Relaxed structures: Al4CO4

In Al4CO4, one Al atom in 16 (site 3 of 3) was replaced by Co or As. All runs used one cell of 36 atoms, in which the atoms and the lattice relaxed.

Co substituting for Al (site 3 of 3) in Al4CO4 (Cmc21), 1 in 16, spin-polarized, relaxed in HSE06:
36
Lattice="-5.7345 -0.0101 0.0015 -0.015 -8.5706 0.0014 2.8725 4.2888 9.1292" pbc="T T T"
Al -0.004 -0.544 0.011
Al -2.883 -7.743 0.719
Al -0.012 -3.419 0.733
C -2.836 -5.97 1.557
C -0.006 -1.678 1.604
O -0.037 -4.799 1.786
O -2.873 -0.491 1.858
Co -4.299 -5.713 2.669
Al -1.268 -5.688 2.672
Al -4.187 -1.406 2.671
Al -1.558 -1.402 2.673
O -0.078 -6.936 3.162
O -2.872 -2.599 3.17
O -4.262 -4.815 4.345
O -1.459 -4.82 4.252
O -4.342 -0.566 4.269
O -1.409 -0.581 4.28
Al -2.86 -3.734 4.587
Al -0.017 0.531 4.571
Al -0.011 -5.151 5.309
Al -2.879 -0.87 5.311
C -2.88 -2.603 6.183
C -0.009 1.675 6.164
O -0.025 -3.801 6.429
O -2.875 0.501 6.4
Al -1.33 -2.888 7.235
Al 1.296 -2.894 7.221
Al -1.565 1.405 7.215
Al 1.551 1.417 7.214
O -0.012 -1.693 7.727
O -2.872 2.6 7.727
O -1.482 -3.737 8.834
O 1.449 -3.742 8.821
O -1.411 0.558 8.812
O 1.393 0.572 8.81
Al -0.004 -0.514 9.09

Co substituting for Al (site 3 of 3) in Al4CO4 (Cmc21), 1 in 16, spin-polarized, relaxed in PBEsol:
36
Lattice="-5.7596 -0.0083 -0.0022 -0.0123 -8.5666 0.0041 2.8895 4.283 9.1419" pbc="T T T"
Al -0.007 -0.535 0.019
Al -2.9 -7.724 0.724
Al -0.007 -3.413 0.737
C -2.863 -5.957 1.574
C -0.001 -1.674 1.608
O -0.036 -4.809 1.786
O -2.881 -0.489 1.857
Co -4.321 -5.705 2.671
Al -1.277 -5.7 2.672
Al -4.202 -1.409 2.67
Al -1.558 -1.403 2.674
O -0.072 -6.946 3.158
O -2.879 -2.608 3.163
O -4.278 -4.823 4.342
O -1.46 -4.827 4.258
O -4.356 -0.579 4.279
O -1.407 -0.589 4.29
Al -2.866 -3.741 4.587
Al -0.005 0.522 4.579
Al -0.01 -5.157 5.313
Al -2.886 -0.877 5.316
C -2.887 -2.611 6.187
C -0.002 1.669 6.171
O -0.02 -3.798 6.432
O -2.882 0.501 6.407
Al -1.333 -2.884 7.242
Al 1.309 -2.892 7.231
Al -1.564 1.409 7.222
Al 1.562 1.42 7.225
O -0.007 -1.685 7.738
O -2.878 2.611 7.729
O -1.485 -3.73 8.849
O 1.459 -3.737 8.84
O -1.409 0.563 8.827
O 1.404 0.577 8.83
Al 0.001 -0.511 9.116

Co substituting for Al (site 3 of 3) in Al4CO4 (Cmc21), 1 in 16, spin-polarized, relaxed in r2SCAN:
36
Lattice="-5.7394 -0.0095 0.0017 -0.0141 -8.554 0.0048 2.8742 4.2766 9.122" pbc="T T T"
Al -0.005 -0.534 0.015
Al -2.888 -7.725 0.728
Al -0.008 -3.412 0.739
C -2.84 -5.952 1.56
C -0.006 -1.673 1.604
O -0.035 -4.798 1.785
O -2.875 -0.492 1.86
Co -4.294 -5.714 2.671
Al -1.267 -5.687 2.669
Al -4.192 -1.41 2.669
Al -1.559 -1.407 2.671
O -0.084 -6.941 3.156
O -2.876 -2.609 3.159
O -4.267 -4.815 4.346
O -1.458 -4.817 4.25
O -4.344 -0.574 4.27
O -1.411 -0.591 4.282
Al -2.862 -3.736 4.582
Al -0.016 0.52 4.57
Al -0.014 -5.145 5.311
Al -2.882 -0.871 5.313
C -2.883 -2.603 6.179
C -0.009 1.668 6.16
O -0.027 -3.793 6.425
O -2.877 0.503 6.397
Al -1.333 -2.878 7.231
Al 1.297 -2.885 7.217
Al -1.566 1.409 7.21
Al 1.552 1.421 7.208
O -0.013 -1.68 7.717
O -2.873 2.608 7.715
O -1.483 -3.726 8.833
O 1.446 -3.733 8.82
O -1.412 0.561 8.809
O 1.397 0.575 8.806
Al -0.003 -0.508 9.087

Co substituting for Al (site 3 of 3) in Al4CO4 (Cmc21), 1 in 16, spin-polarized, relaxed in r2SCAN+rVV10:
36
Lattice="-5.7386 -0.0111 0.0016 -0.0165 -8.5234 0.0051 2.8751 4.2618 9.1028" pbc="T T T"
Al -0.006 -0.525 0.018
Al -2.89 -7.697 0.729
Al -0.008 -3.402 0.739
C -2.843 -5.928 1.557
C -0.005 -1.667 1.602
O -0.037 -4.791 1.777
O -2.874 -0.495 1.856
Co -4.297 -5.704 2.666
Al -1.27 -5.675 2.662
Al -4.189 -1.414 2.663
Al -1.558 -1.41 2.667
O -0.087 -6.931 3.142
O -2.873 -2.613 3.146
O -1.458 -4.806 4.242
O -4.269 -4.804 4.338
O -4.342 -0.58 4.263
O -1.41 -0.597 4.277
Al -2.862 -3.73 4.574
Al -0.015 0.511 4.562
Al -0.016 -5.126 5.3
Al -2.881 -0.868 5.304
C -0.008 1.66 6.147
C -2.884 -2.597 6.168
O -0.028 -3.775 6.412
O -2.876 0.507 6.382
Al -1.334 -2.861 7.217
Al 1.295 -2.868 7.202
Al -1.565 1.412 7.194
Al 1.553 1.425 7.193
O -0.014 -1.661 7.695
O -2.872 2.612 7.692
O -1.484 -3.706 8.818
O 1.444 -3.714 8.804
O -1.412 0.566 8.791
O 1.399 0.58 8.789
Al -0.002 -0.499 9.07

As substituting for Al (site 3 of 3) in Al4CO4 (Cmc21), 1 in 16, relaxed in HSE06:
36
Lattice="-5.7862 -0.0772 0.0351 -0.1148 -8.5498 0.0245 2.8948 4.2874 8.9956" pbc="T T T"
Al -5.767 -0.592 0.077
Al -2.964 -7.69 0.786
Al 0.008 -3.459 0.774
C -2.955 -5.802 1.537
C -0.025 -1.707 1.605
O 0.025 -4.963 1.813
O -2.923 -0.456 1.901
Al -1.385 -5.761 2.648
As -4.352 -6.006 2.7
Al -4.238 -1.427 2.664
Al -1.578 -1.365 2.693
O -2.917 -2.608 3.104
O -0.728 1.23 3.063
O -4.368 -4.78 4.219
O -1.507 -4.795 4.176
O -4.427 -0.612 4.263
O -1.415 -0.838 4.409
Al -2.923 -3.723 4.511
Al -0.147 0.451 4.518
Al -0.066 -5.115 5.231
Al -2.966 -0.934 5.305
C -0.008 1.688 6.062
C -2.997 -2.672 6.16
O -2.896 0.494 6.32
O -0.089 -3.8 6.373
Al 1.23 -2.882 7.149
Al -1.597 1.444 7.099
Al 1.575 1.457 7.104
Al -1.415 -2.904 7.18
O -0.088 -1.688 7.639
O -2.919 2.613 7.613
O -1.443 0.588 8.701
O 1.442 0.559 8.688
O -1.568 -3.736 8.793
O 1.391 -3.679 8.774
Al -0.02 -0.442 8.93

As substituting for Al (site 3 of 3) in Al4CO4 (Cmc21), 1 in 16, relaxed in PBEsol:
36
Lattice="-5.8102 -0.076 0.0355 -0.1137 -8.544 0.0208 2.9055 4.2879 9.021" pbc="T T T"
Al -5.791 -0.585 0.085
Al -2.977 -7.676 0.782
Al 0.008 -3.455 0.775
C -2.971 -5.796 1.541
C -0.024 -1.704 1.61
O 0.016 -4.969 1.802
O -2.935 -0.45 1.908
Al -1.393 -5.765 2.648
As -4.373 -6.025 2.709
Al -4.254 -1.43 2.668
Al -1.578 -1.357 2.701
O -2.923 -2.612 3.107
O -0.716 1.208 3.05
O -4.392 -4.771 4.242
O -1.516 -4.801 4.185
O -4.441 -0.609 4.275
O -1.412 -0.846 4.431
Al -2.934 -3.725 4.526
Al -0.142 0.448 4.536
Al -0.067 -5.112 5.241
Al -2.976 -0.933 5.319
C -0.008 1.685 6.076
C -3.012 -2.67 6.175
O -2.907 0.506 6.33
O -0.096 -3.793 6.389
Al -1.602 1.456 7.116
Al 1.58 1.467 7.12
Al -1.427 -2.893 7.198
Al 1.234 -2.875 7.165
O -2.932 2.632 7.628
O -0.091 -1.676 7.657
O -1.449 0.602 8.726
O 1.448 0.57 8.711
O -1.578 -3.722 8.82
O 1.398 -3.666 8.799
Al -0.02 -0.43 8.958

As substituting for Al (site 3 of 3) in Al4CO4 (Cmc21), 1 in 16, relaxed in r2SCAN:
36
Lattice="-5.7896 -0.0778 0.0375 -0.1159 -8.5395 0.0248 2.8933 4.2822 8.9954" pbc="T T T"
Al -5.771 -0.587 0.082
Al -2.967 -7.684 0.791
Al 0.01 -3.457 0.776
C -2.954 -5.794 1.533
C -0.026 -1.707 1.605
O 0.019 -4.963 1.805
O -2.923 -0.46 1.905
Al -1.385 -5.755 2.648
As -4.343 -6.014 2.697
Al -4.242 -1.434 2.665
Al -1.579 -1.376 2.693
O -2.92 -2.619 3.1
O -0.727 1.224 3.064
O -4.38 -4.77 4.234
O -1.512 -4.793 4.178
O -4.43 -0.616 4.265
O -1.417 -0.846 4.412
Al -2.93 -3.725 4.518
Al -0.149 0.443 4.524
Al -0.071 -5.11 5.235
Al -2.97 -0.933 5.311
C -0.011 1.684 6.062
C -3.005 -2.668 6.164
O -2.899 0.501 6.317
O -0.097 -3.795 6.378
Al 1.225 -2.873 7.148
Al -1.599 1.45 7.099
Al 1.573 1.463 7.101
Al -1.423 -2.895 7.182
O -0.094 -1.675 7.632
O -2.923 2.622 7.611
O -1.447 0.593 8.702
O 1.443 0.563 8.685
O -1.573 -3.726 8.799
O 1.387 -3.669 8.777
Al -0.021 -0.435 8.928

As substituting for Al (site 3 of 3) in Al4CO4 (Cmc21), 1 in 16, relaxed in r2SCAN+rVV10:
36
Lattice="-5.7882 -0.0778 0.0378 -0.1163 -8.5084 0.0233 2.8921 4.2683 8.9741" pbc="T T T"
Al -5.77 -0.579 0.086
Al -2.967 -7.653 0.79
Al 0.01 -3.449 0.776
C -2.958 -5.769 1.532
C -0.025 -1.702 1.602
O 0.018 -4.956 1.797
O -2.922 -0.461 1.901
Al -1.388 -5.741 2.639
As -4.344 -6.001 2.695
Al -4.239 -1.436 2.657
Al -1.576 -1.374 2.688
O -0.731 1.203 3.049
O -2.917 -2.62 3.086
O -4.383 -4.753 4.221
O -1.513 -4.781 4.168
O -4.427 -0.617 4.255
O -1.412 -0.855 4.408
Al -2.929 -3.715 4.507
Al -0.147 0.435 4.514
Al -0.072 -5.088 5.221
Al -2.968 -0.928 5.299
C -0.01 1.678 6.047
C -3.007 -2.659 6.15
O -2.897 0.508 6.297
O -0.1 -3.776 6.362
Al 1.222 -2.855 7.131
Al -1.599 1.456 7.08
Al 1.574 1.467 7.083
Al -1.425 -2.876 7.165
O -0.096 -1.656 7.609
O -2.923 2.628 7.587
O -1.449 0.599 8.681
O 1.445 0.565 8.664
O -1.574 -3.705 8.781
O 1.385 -3.647 8.759
Al -0.022 -0.423 8.909
